Ba2TiFeO6 (P4/mmm)

Ba2TiFeO6 was built from Sr2RuFeO6 (P4/mmm; itself made from SrFeO3 by substitution) by replacing Ru by Ti, then replacing Sr by Ba.

The geometry is from PBEsol (420 eV cutoff) under symmetry constraints. Single-point runs followed with the hybrid HSE06. Values from the machine-learned potential PET-OMat-S follow a separate relaxation.

Computing times, on virtual CPUs of a shared Intel Xeon (Granite Rapids) server
Method | k-points | One run
PBEsol | 8×8×4 | 72 s on 1 CPU
HSE06 | 5×5×2 | 2 min on 4 CPUs
PET-OMat-S | n/a | under 1 s on 1 CPU
One run is the wall time to compute the 10-atom cell from scratch, at fixed geometry with those k-points, plus any analysis of its bands, orbitals and charges, which differs between methods.

The density of states is a broadened average over interpolated bands, and can be 20% or more from the value at the Fermi level itself. Bulk Ba2TiFeO6 was computed with parallel spins. At its relaxed geometry under PBEsol, the lower of two antiparallel starts ends about 20 meV per magnetic atom higher, and no other order was tried.

The crystal is tetragonal (P4/mmm). Its primitive cell in POSCAR format:
Ba2TiFeO6
1.0
3.9485 0 0
0 3.9485 0
0 0 7.7679
O Fe Ba Ti
6 1 2 1
Direct
0 0.5 0
0.5 0 0
0.5 0.5 0.7562
0 0.5 0.5
0.5 0 0.5
0.5 0.5 0.2438
0.5 0.5 0
0 0 0.7564
0 0 0.2436
0.5 0.5 0.5

Property | Method and value
Formation energy (eV/atom) | PBEsol gives −2.618
Spin moment per atom (μB) | PBEsol gives 0.34, HSE06 gives 0.40
Volume per atom (Å³) | PBEsol gives 12.11, PET-OMat-S gives 13.16
Bulk modulus (GPa) | PBEsol gives 163, PET-OMat-S gives 129
Density of states at E_F (states/eV per atom) | PBEsol gives 0.17
Shear modulus (GPa) | PBEsol gives 107, PET-OMat-S gives 87
Debye temperature from elasticity (K) | PBEsol gives 583, PET-OMat-S gives 531

It has no band gap in PBEsol, and the states at the Fermi level are mainly Fe d and O p.

At 0 K, PET-OMat-S finds it unstable, with imaginary vibration at the zone centre (down to 195i cm⁻¹).